Relaxed structures: LaCuSbO

Films of LaCuSbO were cut with (100) or (101) faces. Each has the bulk's composition, and bare surfaces. Indices refer to the conventional cell of the ordered crystal (P4/nmm). The in-plane lattice was held at the bulk's, and all atoms relaxed.

LaCuSbO (P4/nmm), relaxed in revPBE (SIESTA):
{"group": "P4/nmm", "origin": 2, "cell": {"a": 4.184, "c": 9.805}, "sites": [["Cu", "2b", 0.25, 0.75, 0.5], ["La", "2c", 0.25, 0.25, 0.8771], ["O", "2a", 0.25, 0.75, 0], ["Sb", "2c", 0.25, 0.25, 0.3293]]}

The (100) surface of LaCuSbO (P4/nmm), 8.2 Å film, relaxed in PBE (VASP):
16
Lattice="4.0873 0 0 0 9.9903 0 0 0 19.1309" pbc="T T F"
O 2.044 9.121 6.537
Sb 0 3.423 6.694
La 0 8.148 6.891
Cu 2.044 4.693 7.566
La 2.044 0.907 8.208
O 0 9.744 8.511
Cu 0 5.453 8.696
Sb 2.044 6.903 9.293
Sb 0 3.087 9.838
Cu 2.044 4.537 10.435
O 2.044 0.247 10.619
La 0 9.083 10.923
Cu 0 5.298 11.565
La 2.044 1.842 12.24
Sb 2.044 6.568 12.437
O 0 0.869 12.594

The (100) surface of LaCuSbO (P4/nmm), 8.2 Å film, relaxed in revPBE (SIESTA):
16
Lattice="4.1836 0 0 0 9.8074 0 0 0 19.1309" pbc="T T F"
O 2.092 8.896 6.479
Sb 0 3.424 6.579
La 0 7.944 6.815
Cu 2.092 4.582 7.645
La 2.092 0.867 8.178
O 0 9.541 8.466
Cu 0 5.4 8.716
Sb 2.092 6.841 9.347
Sb 0 2.966 9.784
Cu 2.092 4.407 10.415
O 2.092 0.267 10.665
La 0 8.94 10.953
Cu 0 5.226 11.486
La 2.092 1.864 12.316
Sb 2.092 6.383 12.552
O 0 0.911 12.652

The (101) surface of LaCuSbO (P4/nmm), 7.6 Å film, relaxed in PBE (VASP):
16
Lattice="10.7941 0 0 0 4.0873 0 0 0 19.598" pbc="T T F"
O 8.554 0 6.689
La 7.517 2.044 6.652
Sb 5.261 0 8.009
Cu 3.839 2.044 8.296
Sb 1.176 2.044 8.439
O 8.26 2.044 8.758
Cu 2.619 0 8.879
La 9.451 0 8.973
La 6.721 2.044 10.625
Cu 2.759 2.044 10.719
O 7.912 0 10.84
Sb 4.202 0 11.16
Cu 1.539 0 11.302
Sb 0.117 2.044 11.59
La 8.655 0 12.946
O 7.618 2.044 12.909

The (101) surface of LaCuSbO (P4/nmm), 7.6 Å film, relaxed in revPBE (SIESTA):
16
Lattice="10.6613 0 0 0 4.1836 0 0 0 19.598" pbc="T T F"
O 8.494 0 6.642
La 7.473 2.092 6.614
Sb 5.24 0 7.982
Sb 1.154 2.092 8.373
Cu 3.848 2.092 8.376
O 8.179 2.092 8.742
Cu 2.596 0 8.84
La 9.344 0 8.976
La 6.629 2.092 10.622
Cu 2.716 2.092 10.758
O 7.794 0 10.856
Cu 1.464 0 11.222
Sb 4.158 0 11.225
Sb 0.071 2.092 11.616
La 8.5 0 12.984
O 7.479 2.092 12.956
